PtRhIn2 (P4/mmm)

This crystal was derived from IrRhIn2 (P4/mmm) by replacing Ir by Pt.

Method
Structure relaxed by r2SCAN in our DFT code. Relaxed separately: the hybrid HSE06 (our DFT code).

Computing times, on virtual CPUs of a shared Intel Xeon server
Method | k-points | One run
r2SCAN (our DFT code) | 8×8×12 | 66 s on 1 CPU
r2SCAN+rVV10+SOC (our DFT code) | 8×8×12 | 2 min on 1 CPU
HSE06 (our DFT code) | 7×7×10 | 56 s on 4 CPUs
RPA@r2SCAN (VASP) | n/a | not given
PBEsol+DMFT (w2dynamics) | 14×12×12 | not given
One run is the wall time to compute the 4-atom cell from scratch, at fixed geometry with those k-points, plus any analysis of its bands, orbitals and charges, which differs between methods. The RPA's time for a cell covers about twenty starts of its program, on the primitive cell and several k-meshes, which count as one run. DMFT's k-points and times are for primitive cells, which can have fewer atoms, and one run covers its bands and all the iterations of its loop.

The cell's proportions changed by 26% as it relaxed. The plasma energy is the unscreened one, from the bands' slopes on the Fermi surface, which was sampled on a fine grid of its own, and not on the k-mesh. It is not the plasmon's energy, which is shifted by transitions between bands. Among metals that have been measured, Drude fits to optical data mostly come within 10% of such values for simple and noble metals. They are up to about 40% lower for transition metals and their compounds, and lower still for strongly correlated ones. The mean over directions is a root mean square, and can be far from the value in any one direction: here the values in the basal plane and along c differ by a factor of up to 1.6. Spin-orbit coupling can matter with Pt: in tests on metals with 5d elements, it lowered the plasma energy by 5% typically and 17% at most. The product ρλ of resistivity and mean free path follows from the Fermi surface alone, which was sampled on a fine grid of its own, and not on the k-mesh. It assumes one mean free path λ for all electrons, and gives neither ρ nor λ by itself. The smaller it is, the less resistivity a thin film's or wire's surfaces add. As a guide to real films it is rough: among metals that have been measured, fits to resistivity against thickness match it for some, and are larger for most, at times tenfold. The mean over directions is a harmonic one, and can be far from the value in any one direction: here the values in the basal plane and along c differ by a factor of up to 2.3. Spin-orbit coupling can matter with Pt: in tests on W and Pt, it raised ρλ by 10 to 25%. HSE06 tends to make a metal's bands too wide and its moments too large, so a GGA is often nearer to measurement.

Structure
data_PtRhIn2
_symmetry_space_group_name_H-M 'P4/mmm'
_symmetry_Int_Tables_number 123
_cell_length_a 4.294
_cell_length_b 4.294
_cell_length_c 3.696
_cell_angle_alpha 90
_cell_angle_beta 90
_cell_angle_gamma 90
loop_
_atom_site_label
_atom_site_fract_x
_atom_site_fract_y
_atom_site_fract_z
Rh1 0 0 0
In1 0 0.5 0.5
Pt1 0.5 0.5 0

Properties
Property | r2SCAN | HSE06
Formation energy (eV/atom) | −0.494 | −0.615
Volume per atom (Å³) | 17.03 | 16.94
Drude plasma energy (mean over directions), in eV | 6.37 | n/a
Resistivity times mean free path, ρλ (mean over directions), in 10⁻¹⁶ Ω m² | 12.1 | n/a

It has no band gap in r2SCAN, and the states at the Fermi level are mainly Rh d and In p. It has none in HSE06 either. The machine-learned potential SevenNet-0 has no result, as it relaxes the crystal to another structure. Dynamical mean-field theory (PBEsol+DMFT in w2dynamics; U = 4.5 eV and J = 0.67 eV on Rh d) describes the paramagnet at 600 K. Such results depend on U and J. The paramagnet is a Fermi liquid. It has a mass enhancement of 1.1 and no large unscreened d moment.

Stability
At 0 K, PBEsol in our DFT code finds no imaginary vibration in a supercell of 144 atoms. The RPA's numerical error is about 5 meV per atom in a crystal with a clear gap and 15 in one without, or at times three times that, so it doesn't resolve smaller differences. In RPA@r2SCAN (VASP), at the r2SCAN geometry, this crystal's formation energy from the elements is −0.501 eV/atom.